Relaxed structures: PtBr2I2

In PtBr2I2, every Pt atom was replaced by Ti, Hf or Ir. Each began in the structure of PtBr2I2, and the atoms and the lattice relaxed within its symmetry.

PtBr2I2 (Cmmm), relaxed in rev-vdW-DF2 (Quantum ESPRESSO):
{"group": "Cmmm", "cell": {"a": 8.31, "b": 8.993, "c": 4.009}, "sites": [["Br", "4g", 0.1979, 0.5, 0], ["I", "4j", 0, 0.2018, 0.5], ["Pt", "2a", 0, 0, 0]]}

TiBr2I2 (Cmmm), relaxed in r2SCAN+D3(BJ) (VASP):
{"group": "Cmmm", "cell": {"a": 8.479, "b": 9.717, "c": 3.915}, "sites": [["Br", "4g", 0.2151, 0.5, 0], ["I", "4j", 0, 0.206, 0.5], ["Ti", "2a", 0, 0, 0]]}

TiBr2I2 (Cmmm), relaxed in rev-vdW-DF2 (Quantum ESPRESSO):
{"group": "Cmmm", "cell": {"a": 8.475, "b": 9.66, "c": 3.897}, "sites": [["Br", "4g", 0.2138, 0.5, 0], ["I", "4j", 0, 0.2086, 0.5], ["Ti", "2a", 0, 0, 0]]}

HfBr2I2 (Cmmm), relaxed in r2SCAN+D3(BJ) (VASP):
{"group": "Cmmm", "cell": {"a": 8.77, "b": 9.886, "c": 4.059}, "sites": [["Br", "4g", 0.2131, 0.5, 0], ["Hf", "2a", 0, 0, 0], ["I", "4j", 0, 0.2085, 0.5]]}

HfBr2I2 (Cmmm), relaxed in rev-vdW-DF2 (Quantum ESPRESSO):
{"group": "Cmmm", "cell": {"a": 8.77, "b": 9.833, "c": 4.053}, "sites": [["Br", "4g", 0.2114, 0.5, 0], ["Hf", "2a", 0, 0, 0], ["I", "4j", 0, 0.2114, 0.5]]}

IrBr2I2 (Cmmm), relaxed in rev-vdW-DF2 (Quantum ESPRESSO):
{"group": "Cmmm", "cell": {"a": 8.235, "b": 8.729, "c": 3.987}, "sites": [["Br", "4g", 0.1978, 0.5, 0], ["I", "4j", 0, 0.2059, 0.5], ["Ir", "2a", 0, 0, 0]]}

HfBr2I2 (Cmmm), held on the lattice of PtBr2I2, relaxed in r2SCAN+D3(BJ) (VASP):
{"group": "Cmmm", "cell": {"a": 8.313, "b": 9.098, "c": 3.971}, "sites": [["Br", "4g", 0.2005, 0.5, 0], ["Hf", "2a", 0, 0, 0], ["I", "4j", 0, 0.2236, 0.5]]}

HfBr2I2 (Cmmm), held on the lattice of PtBr2I2, relaxed in rev-vdW-DF2 (Quantum ESPRESSO):
{"group": "Cmmm", "cell": {"a": 8.316, "b": 8.988, "c": 4.01}, "sites": [["Br", "4g", 0.1994, 0.5, 0], ["Hf", "2a", 0, 0, 0], ["I", "4j", 0, 0.2265, 0.5]]}
